EuCd4Zn (P-62m)

The starting structure is that of Mg4LaCu (P-62m), with La replaced by Eu, Mg replaced by Cd, and Cu replaced by Zn.

Method
VASP relaxed the atoms and the lattice in PBE+U, with PBE PAW potentials (Zn, Cd, Eu), a 520 eV cutoff, Gaussian smearing of 0.1 eV, U = 6 eV on Eu f and 3×3×6 k-points along the computed cell's own vectors. The spins are collinear and spin–orbit coupling is left out, so no moment has an orbital part. An atom's moment is the part within a sphere round it, so the atoms' moments needn't add up to the cell's. In a test, a search of spin orders like the one below ended with antiparallel spins for three in four known antiferromagnets, and with parallel ones for seven in eight ferromagnets.

Computing times, on virtual CPUs of a shared server
Method | k-points | Work | Runs | Total CPU time
PBE+U (VASP) | 3×3×6 | 1 cell of 18 atoms, relaxed | 13 | 21 h
A total includes any relaxation, mostly from another method's geometry, and further runs for band edges, spin states, other properties or references, whose cells and meshes can differ.

The PBE+U formation energy is against the pure elements, each relaxed by the same method, and has no fitted corrections. In a test on known compounds, such values lay typically 0.05 eV per atom from measured enthalpies, and over 0.18 in one case of ten. It doesn't show whether the crystal is stable against other compounds.

Results
Net spin moment of the 18-atom cell: PBE+U gives 21.75 μB
Formation energy: PBE+U gives −0.215 eV/atom
Volume: PBE+U gives 24.17 Å³ per atom

In PBE+U the state given has parallel spins, and no gap or one of under 0.1 eV. Its spins started with sizes of 7 μB on Eu. The crystal was first relaxed from a start with parallel spins, and one other pattern of signs was then tried at that geometry. The first state is the one given. The other had antiparallel spins that don't cancel, with a net moment of 7.29 μB for this cell, and lay 5 meV per atom of Eu above it. So small a difference leaves the true order open. The relaxation kept the symmetry of the atoms and their starting spins. Any distortions of under 0.02 Å were then averaged out.

Structure
The crystal is hexagonal, P-62m (No. 189), with a = 10.666 Å, c = 4.415 Å. These and the sites are of the conventional cell, and the computed one has 18 atoms.

Element | Site | Position | Spin moment in PBE+U (μB)
Zn | 1a | 0, 0, 0 | 0.00
Zn | 2c | 1/3, 2/3, 0 | 0.00
Cd | 6k | 0.2904, 0.4732, 1/2 | 0.00
Cd | 3g | 0, 0.1732, 1/2 | 0.00
Cd | 3f | 0, 0.7358, 0 | 0.00
Eu | 3f | 0, 0.4065, 0 | 6.75